Relaxed structures: CdZn3Te4

The amount of Al in CdZn3Te4 was varied, by putting it in place of one Zn atom (site 3 of 3) in cells of 32 and 16 atoms. In each cell the atoms and the lattice relaxed.

CdZn3Te4 (Pm), relaxed in r2SCAN (our DFT code):
{"group": "Pm", "cell": {"a": 7.229, "b": 4.381, "c": 7.621, "beta": 90.04}, "sites": [["Cd", "1b", 0.0043, 0.5, 0.3359], ["Te", "1a", 0.3696, 0, 0.8323], ["Te", "1a", 0.8645, 0, 0.1511], ["Te", "1b", 0.3936, 0.5, 0.3349], ["Te", "1b", 0.8685, 0.5, 0.6807], ["Zn", "1a", 0.0006, 0, 0.8321], ["Zn", "1a", 0.4989, 0, 0.1615], ["Zn", "1b", 0.4999, 0.5, 0.6715]]}

CdZn3Te4 (Pm), relaxed in r2SCAN+D4 (our DFT code):
{"group": "Pm", "cell": {"a": 7.2, "b": 4.361, "c": 7.588, "beta": 90.04}, "sites": [["Cd", "1b", 0.0046, 0.5, 0.336], ["Te", "1a", 0.3695, 0, 0.8323], ["Te", "1a", 0.8644, 0, 0.1509], ["Te", "1b", 0.3938, 0.5, 0.3351], ["Te", "1b", 0.8683, 0.5, 0.6807], ["Zn", "1a", 0.0008, 0, 0.8319], ["Zn", "1a", 0.4988, 0, 0.1615], ["Zn", "1b", 0.4999, 0.5, 0.6716]]}

CdZn3Te4 (Pm), relaxed in LDA (CP2K):
{"group": "Pm", "cell": {"a": 7.12, "b": 4.315, "c": 7.501, "beta": 90.03}, "sites": [["Cd", "1b", 0.0042, 0.5, 0.3361], ["Te", "1a", 0.37, 0, 0.8322], ["Te", "1a", 0.8642, 0, 0.1507], ["Te", "1b", 0.3937, 0.5, 0.3351], ["Te", "1b", 0.8684, 0.5, 0.6812], ["Zn", "1a", 0.0016, 0, 0.8315], ["Zn", "1a", 0.498, 0, 0.1617], ["Zn", "1b", 0.4998, 0.5, 0.6715]]}

Al substituting for Zn (site 3 of 3) in CdZn3Te4 (Pm), 8.33% Al, relaxed in r2SCAN (our DFT code):
32
Lattice="-7.2078 0 7.7015 7.2018 0 7.6959 -7.2048 8.811 0.0028" pbc="T T T"
Zn -0.011 0 1.338
Te -4.524 4.412 1.3
Te -0.924 2.215 2.459
Zn -3.599 6.629 2.491
Zn -3.589 2.24 2.551
Te -4.378 2.202 5.118
Cd -0.005 2.199 5.122
Te 2.852 2.208 5.118
Cd -7.21 6.612 5.125
Te -4.353 6.603 5.121
Zn -3.646 0 6.447
Te -0.989 0 6.536
Al 3.569 0 6.457
Zn -3.619 4.371 6.492
Te -8.177 4.405 6.554
Te -0.972 4.406 6.551
Te -4.55 0 8.967
Zn -0.013 0 8.966
Te 2.693 0 8.99
Zn -7.194 4.409 8.991
Te -4.527 4.399 8.999
Zn 0.011 4.402 8.988
Te -0.933 2.196 10.136
Te -8.138 6.615 10.139
Zn -3.602 2.182 10.189
Te -0.927 6.596 10.158
Zn -3.592 6.571 10.25
Cd -0.001 2.228 12.789
Cd -7.206 6.583 12.792
Te -4.381 6.609 12.816
Zn -3.622 4.44 14.19
Te -0.994 0 14.251

Al substituting for Zn (site 3 of 3) in CdZn3Te4 (Pm), 8.33% Al, relaxed in PBEsol (our DFT code):
32
Lattice="-7.139 0 7.6343 7.1335 0 7.6291 -7.1362 8.7399 0.0026" pbc="T T T"
Zn -0.006 0 1.328
Te -4.478 4.375 1.289
Te -0.914 2.197 2.437
Zn -3.556 2.221 2.531
Zn -3.567 6.574 2.47
Te -4.34 2.182 5.074
Cd -0.007 2.182 5.075
Te 2.819 2.204 5.066
Te -4.317 6.536 5.068
Cd -7.143 6.558 5.078
Zn -3.611 0 6.391
Al 3.528 0 6.4
Zn -3.588 4.334 6.433
Te -0.975 0 6.478
Te -8.098 4.37 6.494
Te -0.962 4.37 6.492
Te -4.501 0 8.891
Zn -0.007 0 8.892
Te 2.668 0 8.931
Zn -7.122 4.373 8.914
Te -4.481 4.365 8.92
Zn 0.014 4.367 8.911
Te -0.923 2.179 10.047
Te -8.059 6.561 10.049
Zn -3.569 2.166 10.102
Te -0.917 6.542 10.068
Zn -3.559 6.519 10.163
Cd -0.006 2.209 12.677
Cd -7.142 6.531 12.679
Te -4.343 6.558 12.706
Te -0.971 0 14.126
Zn -3.591 4.406 14.064

Al substituting for Zn (site 3 of 3) in CdZn3Te4 (Pm), 8.33% Al, relaxed in r2SCAN+D4 (our DFT code):
32
Lattice="-7.1751 0 7.6671 7.1713 0 7.6635 -7.1732 8.7714 0.0018" pbc="T T T"
Zn -0.008 0 1.334
Te -4.505 4.391 1.294
Te -0.921 2.205 2.448
Zn -3.574 2.229 2.54
Zn -3.584 6.598 2.48
Te -4.359 2.191 5.094
Cd -0.003 2.19 5.098
Te 2.84 2.2 5.095
Cd -7.176 6.581 5.1
Te -4.333 6.571 5.096
Zn -3.628 0 6.419
Al 3.553 0 6.429
Te -0.983 0 6.509
Te -8.141 4.385 6.525
Zn -3.604 4.35 6.461
Te -0.968 4.387 6.524
Te -4.528 0 8.928
Zn -0.008 0 8.929
Te 2.682 0 8.955
Zn -7.16 4.389 8.953
Te -4.506 4.38 8.959
Zn 0.013 4.382 8.951
Zn -3.586 2.173 10.145
Te -0.929 2.186 10.091
Te -8.102 6.586 10.093
Te -0.923 6.566 10.113
Zn -3.576 6.543 10.206
Cd 0 2.217 12.732
Cd -7.173 6.555 12.734
Te -4.361 6.58 12.76
Zn -3.605 4.421 14.127
Te -0.986 0 14.191

Al substituting for Zn (site 3 of 3) in CdZn3Te4 (Pm), 8.33% Al, relaxed in LDA (CP2K):
32
Lattice="-7.0948 0 7.5816 7.0902 0 7.5773 -7.0925 8.6789 0.0021" pbc="T T T"
Zn -0.006 0 1.323
Te -4.453 4.345 1.278
Te -0.912 2.182 2.42
Zn -3.545 6.529 2.45
Zn -3.536 2.205 2.51
Te -4.309 2.168 5.036
Cd -0.001 2.167 5.042
Te 2.807 2.191 5.027
Cd -7.093 6.512 5.044
Te -4.286 6.488 5.029
Zn -3.59 0 6.345
Te -0.973 0 6.439
Al 3.507 0 6.353
Zn -3.565 4.305 6.387
Te -8.05 4.34 6.455
Te -0.957 4.339 6.453
Te -4.476 0 8.827
Zn -0.004 0 8.835
Te 2.65 0 8.869
Zn -7.077 4.343 8.857
Te -4.455 4.334 8.858
Zn 0.015 4.336 8.854
Zn -3.547 2.15 10.029
Te -0.919 2.164 9.977
Te -8.012 6.515 9.979
Te -0.914 6.497 9.999
Zn -3.538 6.474 10.089
Cd -0.002 2.192 12.592
Cd -7.095 6.487 12.594
Te -4.312 6.511 12.616
Te -0.965 0 14.036
Zn -3.568 4.374 13.967

Al substituting for Zn (site 3 of 3) in CdZn3Te4 (Pm), 16.7% Al, relaxed in r2SCAN (our DFT code):
16
Lattice="-7.1259 4.4 0.0068 7.1259 4.4 -0.0068 0.007 -4.4 -7.8279" pbc="T T T"
Te -4.472 0 -6.545
Zn 0.026 0 -6.51
Te 2.688 0 -6.475
Zn -0.012 4.4 -6.502
Te -0.899 -2.189 -5.326
Zn -3.563 2.179 -5.256
Te -0.899 2.189 -5.326
Zn 3.563 2.221 -5.263
Te -4.297 2.231 -2.659
Cd -0.016 2.199 -2.65
Te 2.829 2.169 -2.666
Cd -0.016 6.601 -2.65
Te -0.991 0 -1.157
Zn -3.543 4.4 -1.232
Te -0.904 4.4 -1.153
Al 3.437 4.4 -1.243

Al substituting for Zn (site 3 of 3) in CdZn3Te4 (Pm), 16.7% Al, relaxed in PBEsol (our DFT code):
16
Lattice="-7.0624 4.3625 0.007 7.0624 4.3625 -0.007 0.0072 -4.3625 -7.7591" pbc="T T T"
Te -4.43 0 -6.49
Zn 0.024 0 -6.447
Te 2.663 0 -6.4
Zn -0.013 4.362 -6.447
Te -0.888 -2.172 -5.277
Te -0.888 2.172 -5.277
Zn -3.527 2.152 -5.214
Zn 3.536 2.211 -5.221
Te 2.799 2.137 -2.653
Te -4.263 2.226 -2.646
Cd -0.017 2.174 -2.625
Cd -0.017 6.551 -2.625
Zn -3.504 4.362 -1.219
Al 3.386 4.362 -1.234
Te -0.983 0 -1.146
Te -0.883 4.362 -1.144

Al substituting for Zn (site 3 of 3) in CdZn3Te4 (Pm), 16.7% Al, relaxed in r2SCAN+D4 (our DFT code):
16
Lattice="-7.0981 4.3661 0.0097 7.0981 4.3661 -0.0097 0.0102 -4.3661 -7.807" pbc="T T T"
Te -4.455 0 -6.53
Zn 0.029 0 -6.49
Te 2.679 0 -6.463
Zn -0.011 4.366 -6.484
Te -0.896 -2.172 -5.308
Te -0.896 2.172 -5.308
Zn 3.551 2.207 -5.25
Zn -3.547 2.159 -5.241
Te -4.278 2.208 -2.658
Te 2.82 2.158 -2.668
Cd -0.013 2.187 -2.646
Cd -0.013 6.546 -2.646
Te -0.983 0 -1.151
Zn -3.534 4.366 -1.224
Al 3.433 4.366 -1.238
Te -0.903 4.366 -1.142

Al substituting for Zn (site 3 of 3) in CdZn3Te4 (Pm), 16.7% Al, relaxed in LDA (CP2K):
16
Lattice="-7.0225 4.3318 0.0061 7.0225 4.3318 -0.0061 0.0062 -4.3318 -7.7006" pbc="T T T"
Te -4.41 0 -6.44
Zn 0.028 0 -6.396
Te 2.647 0 -6.355
Zn -0.013 4.332 -6.395
Te -0.888 -2.156 -5.24
Zn -3.507 2.137 -5.176
Te -0.888 2.156 -5.24
Zn 3.516 2.195 -5.182
Te 2.786 2.117 -2.634
Te -4.236 2.214 -2.628
Cd -0.013 2.159 -2.605
Cd -0.013 6.505 -2.605
Zn -3.486 4.332 -1.209
Al 3.367 4.332 -1.23
Te -0.982 0 -1.132
Te -0.883 4.332 -1.132
